Relaxed structures: La3CdAlS7

One point defect at a time was put into La3CdAlS7: Cd-on-La antisite; Al interstitial; Cd interstitial. The perfect cell has 24 atoms. Its lattice was held, and the atoms relaxed.

A neutral Cd-on-La antisite in La3CdAlS7 (P63), 24-atom cell, relaxed in r2SCAN:
24
Lattice="0 0 -6.1653 5.1408 -8.9041 0 -5.1408 -8.9041 0" pbc="T T T"
S 0.293 -2.181 -5.954
S 3.113 -7.983 -5.927
S -3.249 -7.608 -5.867
S -1.798 -12.786 -4.586
Cd 0.02 -17.68 -4.481
S 0.341 -9.89 -4.519
S -0.021 -5.962 -4.513
S 1.908 -13.103 -4.415
Al 0.101 -11.984 -3.652
La 2.005 -7.614 -3.203
La 0.384 -3.345 -3.222
La -2.501 -6.821 -3.109
S -3.086 -9.824 -2.861
S 3.398 -10.208 -2.848
S -0.272 -15.59 -2.715
S 1.785 -5.167 -1.568
S -0.298 -8.029 -1.485
S 0.028 -11.951 -1.403
S -1.638 -4.633 -1.447
Cd -5.08 -8.832 -1.334
Al -0.061 -5.983 -0.57
Cd -1.022 -14.248 -0.449
La 2.474 -10.97 -0.08
La -1.964 -10.212 -0.037

A neutral Cd-on-La antisite in La3CdAlS7 (P63), 24-atom cell, relaxed in PBEsol:
24
Lattice="0 0 -6.0524 5.0686 -8.7791 0 -5.0686 -8.7791 0" pbc="T T T"
S 3.035 -7.841 -5.86
S 0.298 -2.184 -5.896
S -3.185 -7.454 -5.811
Cd 0.022 -17.419 -4.453
S -1.796 -12.618 -4.468
S 0.336 -9.714 -4.412
S -0.03 -5.886 -4.376
S 1.953 -12.925 -4.319
Al 0.122 -11.821 -3.561
La 0.352 -3.289 -3.159
La 1.994 -7.501 -3.115
La -2.473 -6.755 -3.032
S -3.002 -9.705 -2.867
S 3.317 -10.083 -2.838
S -0.274 -15.349 -2.707
S 1.76 -5.071 -1.532
Cd -5.001 -8.724 -1.368
S -0.293 -7.965 -1.446
S -1.669 -4.551 -1.412
S 0.047 -11.8 -1.308
Al -0.083 -5.907 -0.544
Cd -1.004 -14.073 -0.408
La 2.454 -10.775 -0.053
La -1.949 -10.068 -0.013

A neutral Al interstitial in La3CdAlS7 (P63), 24-atom cell, relaxed in r2SCAN:
25
Lattice="0 0 -6.1653 5.1408 -8.9041 0 -5.1408 -8.9041 0" pbc="T T T"
La 2.475 -10.937 -6.16
La -2.202 -10.402 -6.126
S 3.231 -8.055 -6.006
S -3.355 -7.749 -6.009
S 0.225 -2.469 -5.742
S 0.181 -9.467 -4.985
S 1.679 -13.246 -4.63
S -1.967 -12.951 -4.567
S -0.023 -5.858 -4.575
Cd 0.004 -0.151 -4.429
La 2.154 -7.346 -3.376
Al -0.119 -13.098 -3.342
La -2.393 -6.944 -3.315
La 0.533 -3.295 -3.086
S -0.159 -15.305 -2.862
S -2.384 -9.984 -2.905
S 2.351 -10.149 -2.767
Al 0.002 -9.965 -2.819
S -0.175 -7.905 -1.664
Cd -0.093 -0.318 -1.657
S -1.625 -4.673 -1.571
S 2.001 -5.121 -1.451
S -0.044 -11.921 -1.425
Al 0.042 -5.831 -0.621
La -0.341 -14.622 -0.109

A neutral Al interstitial in La3CdAlS7 (P63), 24-atom cell, relaxed in PBEsol:
25
Lattice="0 0 -6.0524 5.0686 -8.7791 0 -5.0686 -8.7791 0" pbc="T T T"
La 2.392 -10.791 -5.982
La -2.084 -10.242 -5.966
S 3.132 -7.952 -5.956
S -3.319 -7.646 -5.951
S 0.245 -2.355 -5.837
S 0.188 -9.09 -4.847
S 1.712 -13.133 -4.549
S -1.978 -12.768 -4.483
S -0.016 -5.738 -4.429
Cd -0.01 -0.149 -4.383
Al -0.097 -12.864 -3.281
La 2.125 -7.291 -3.269
La -2.363 -6.894 -3.23
La 0.486 -3.239 -3.051
S -0.168 -15.097 -2.843
S 2.379 -10.143 -2.781
S -2.378 -9.905 -2.845
Al 0.024 -9.897 -2.773
S -0.185 -7.842 -1.579
Cd -0.091 -0.241 -1.622
S -1.648 -4.61 -1.54
S 1.99 -5.028 -1.444
S -0.023 -11.774 -1.292
Al 0.039 -5.74 -0.592
La -0.353 -14.419 -0.095

A neutral Cd interstitial in La3CdAlS7 (P63), 24-atom cell, relaxed in r2SCAN:
25
Lattice="0 0 -6.1653 5.1408 -8.9041 0 -5.1408 -8.9041 0" pbc="T T T"
La -1.981 -10.044 -6.153
S 3.107 -8.116 -5.98
S -3.372 -7.473 -5.991
La 2.803 -11.146 -5.865
S -2.042 -12.685 -4.654
Cd -5.033 -8.858 -4.558
S 1.501 -13.259 -4.511
S 0.367 -9.947 -4.5
S -0.035 -5.824 -4.462
Al -0.163 -12.028 -3.697
La 2.035 -7.555 -3.196
S 3.627 -10.304 -3.15
La -2.525 -6.689 -3.133
S -2.948 -9.652 -2.978
La 0.679 -3.287 -3.049
S -0.317 -15.593 -2.859
Cd 0.989 -9.974 -1.782
S -0.409 -12.086 -1.479
Cd -5.118 -8.912 -1.472
S -0.491 -7.794 -1.451
S -1.618 -4.506 -1.462
S 1.915 -5.25 -1.434
Al -0.05 -5.809 -0.517
La -0.561 -14.556 -0.062
S 0.521 -2.2 -0.017

A neutral Cd interstitial in La3CdAlS7 (P63), 24-atom cell, relaxed in PBEsol:
25
Lattice="0 0 -6.0524 5.0686 -8.7791 0 -5.0686 -8.7791 0" pbc="T T T"
La -1.959 -9.936 -6.036
S 3.013 -8.011 -5.918
S -3.297 -7.371 -5.901
La 2.747 -10.984 -5.788
S -2.037 -12.534 -4.559
Cd -4.975 -8.751 -4.496
S 1.528 -13.094 -4.43
S 0.373 -9.781 -4.436
S -0.038 -5.738 -4.336
Al -0.145 -11.872 -3.619
S 3.51 -10.132 -3.072
La 2.021 -7.423 -3.135
La -2.497 -6.626 -3.064
La 0.626 -3.223 -3.006
S -2.87 -9.551 -2.922
S -0.309 -15.334 -2.84
Cd 0.938 -9.806 -1.765
Cd -5.039 -8.787 -1.46
S -1.629 -4.424 -1.459
S -0.34 -11.94 -1.391
S -0.484 -7.681 -1.398
S 1.934 -5.124 -1.414
Al -0.031 -5.681 -0.498
La -0.537 -14.383 -0.029
S 0.507 -2.224 -0.006
